Relaxed structures: InGaPSb

In InGaPSb, every Ga atom was replaced by B or Al. Each began in the structure of InGaPSb, and the atoms and the lattice relaxed within its symmetry.

InGaPSb (P3m1), relaxed in r2SCAN (VASP):
{"group": "P3m1", "cell": {"a": 4.242, "c": 6.993}, "sites": [["Ga", "1a", 0, 0, 0.5093], ["In", "1b", "1/3", "2/3", 0.9681], ["P", "1a", 0, 0, 0.8489], ["Sb", "1b", "1/3", "2/3", 0.3737]]}

InGaPSb (P3m1), relaxed in BEEF-vdW (VASP):
{"group": "P3m1", "cell": {"a": 4.31, "c": 7.116}, "sites": [["Ga", "1b", "1/3", "2/3", 0.49], ["In", "1c", "2/3", "1/3", 0.0323], ["P", "1b", "1/3", "2/3", 0.1513], ["Sb", "1c", "2/3", "1/3", 0.6264]]}

InGaPSb (P3m1), relaxed in SCAN (GPAW):
{"group": "P3m1", "cell": {"a": 4.222, "c": 6.97}, "sites": [["Ga", "1b", "1/3", "2/3", 0.4925], ["In", "1c", "2/3", "1/3", 0.0305], ["P", "1b", "1/3", "2/3", 0.1501], ["Sb", "1c", "2/3", "1/3", 0.6269]]}

InGaPSb (P3m1), relaxed in PBE0-1/3 (VASP):
{"group": "P3m1", "cell": {"a": 4.22, "c": 6.959}, "sites": [["Ga", "1a", 0, 0, 0.509], ["In", "1b", "1/3", "2/3", 0.9681], ["P", "1a", 0, 0, 0.8498], ["Sb", "1b", "1/3", "2/3", 0.3731]]}

InBPSb (P3m1), relaxed in r2SCAN (VASP):
{"group": "P3m1", "cell": {"a": 3.902, "c": 6.628}, "sites": [["B", "1a", 0, 0, 0.5141], ["In", "1b", "1/3", "2/3", 0.9744], ["P", "1a", 0, 0, 0.8128], ["Sb", "1b", "1/3", "2/3", 0.3987]]}

InBPSb (P3m1), relaxed in BEEF-vdW (VASP):
{"group": "P3m1", "cell": {"a": 3.941, "c": 6.704}, "sites": [["B", "1a", 0, 0, 0.515], ["In", "1b", "1/3", "2/3", 0.9738], ["P", "1a", 0, 0, 0.8109], ["Sb", "1b", "1/3", "2/3", 0.4003]]}

InBPSb (P3m1), relaxed in SCAN (GPAW):
{"group": "P3m1", "cell": {"a": 3.886, "c": 6.591}, "sites": [["B", "1a", 0, 0, 0.5132], ["In", "1b", "1/3", "2/3", 0.9754], ["P", "1a", 0, 0, 0.8131], ["Sb", "1b", "1/3", "2/3", 0.3982]]}

InBPSb (P3m1), relaxed in PBE0-1/3 (VASP):
{"group": "P3m1", "cell": {"a": 3.87, "c": 6.588}, "sites": [["B", "1a", 0, 0, 0.5128], ["In", "1b", "1/3", "2/3", 0.9751], ["P", "1a", 0, 0, 0.8129], ["Sb", "1b", "1/3", "2/3", 0.3993]]}

InAlPSb (P3m1), relaxed in r2SCAN (VASP):
{"group": "P3m1", "cell": {"a": 4.261, "c": 6.992}, "sites": [["Al", "1b", "1/3", "2/3", 0.49], ["In", "1c", "2/3", "1/3", 0.0318], ["P", "1b", "1/3", "2/3", 0.1508], ["Sb", "1c", "2/3", "1/3", 0.6274]]}

InAlPSb (P3m1), relaxed in BEEF-vdW (VASP):
{"group": "P3m1", "cell": {"a": 4.314, "c": 7.086}, "sites": [["Al", "1a", 0, 0, 0.5105], ["In", "1b", "1/3", "2/3", 0.968], ["P", "1a", 0, 0, 0.8477], ["Sb", "1b", "1/3", "2/3", 0.3738]]}

InAlPSb (P3m1), relaxed in SCAN (GPAW):
{"group": "P3m1", "cell": {"a": 4.242, "c": 6.962}, "sites": [["Al", "1a", 0, 0, 0.509], ["In", "1b", "1/3", "2/3", 0.9694], ["P", "1a", 0, 0, 0.8495], ["Sb", "1b", "1/3", "2/3", 0.372]]}

InAlPSb (P3m1), relaxed in PBE0-1/3 (VASP):
{"group": "P3m1", "cell": {"a": 4.234, "c": 6.959}, "sites": [["Al", "1a", 0, 0, 0.5098], ["In", "1b", "1/3", "2/3", 0.9681], ["P", "1a", 0, 0, 0.8501], ["Sb", "1b", "1/3", "2/3", 0.372]]}

InAlPSb (P3m1), relaxed in HSE06 (VASP):
{"group": "P3m1", "cell": {"a": 4.256, "c": 6.979}, "sites": [["Al", "1b", "1/3", "2/3", 0.4904], ["In", "1c", "2/3", "1/3", 0.0321], ["P", "1b", "1/3", "2/3", 0.1502], ["Sb", "1c", "2/3", "1/3", 0.6274]]}

InAlPSb (P3m1), held on the lattice of InGaPSb, relaxed in r2SCAN (VASP):
{"group": "P3m1", "cell": {"a": 4.242, "c": 6.993}, "sites": [["Al", "1a", 0, 0, 0.5103], ["In", "1b", "1/3", "2/3", 0.9686], ["P", "1a", 0, 0, 0.849], ["Sb", "1b", "1/3", "2/3", 0.3722]]}

InAlPSb (P3m1), held on the lattice of InGaPSb, relaxed in PBEsol (VASP):
{"group": "P3m1", "cell": {"a": 4.225, "c": 6.96}, "sites": [["Al", "1b", "1/3", "2/3", 0.4899], ["In", "1c", "2/3", "1/3", 0.0318], ["P", "1b", "1/3", "2/3", 0.1496], ["Sb", "1c", "2/3", "1/3", 0.6287]]}

InAlPSb (P3m1), held on the lattice of InGaPSb, relaxed in BEEF-vdW (VASP):
{"group": "P3m1", "cell": {"a": 4.31, "c": 7.116}, "sites": [["Al", "1a", 0, 0, 0.5109], ["In", "1b", "1/3", "2/3", 0.9683], ["P", "1a", 0, 0, 0.8472], ["Sb", "1b", "1/3", "2/3", 0.3736]]}

InAlPSb (P3m1), held on the lattice of InGaPSb, relaxed in SCAN (GPAW):
{"group": "P3m1", "cell": {"a": 4.221, "c": 6.969}, "sites": [["Al", "1a", 0, 0, 0.5095], ["In", "1b", "1/3", "2/3", 0.9699], ["P", "1a", 0, 0, 0.8492], ["Sb", "1b", "1/3", "2/3", 0.3714]]}

InAlPSb (P3m1), held on the lattice of InGaPSb, relaxed in PBE0-1/3 (VASP):
{"group": "P3m1", "cell": {"a": 4.22, "c": 6.96}, "sites": [["Al", "1a", 0, 0, 0.51], ["In", "1b", "1/3", "2/3", 0.9684], ["P", "1a", 0, 0, 0.8498], ["Sb", "1b", "1/3", "2/3", 0.3717]]}

InAlPSb (P3m1), held on the lattice of InGaPSb, relaxed in HSE06 (VASP):
{"group": "P3m1", "cell": {"a": 4.243, "c": 6.985}, "sites": [["Al", "1a", 0, 0, 0.5099], ["In", "1b", "1/3", "2/3", 0.9682], ["P", "1a", 0, 0, 0.8496], ["Sb", "1b", "1/3", "2/3", 0.3722]]}
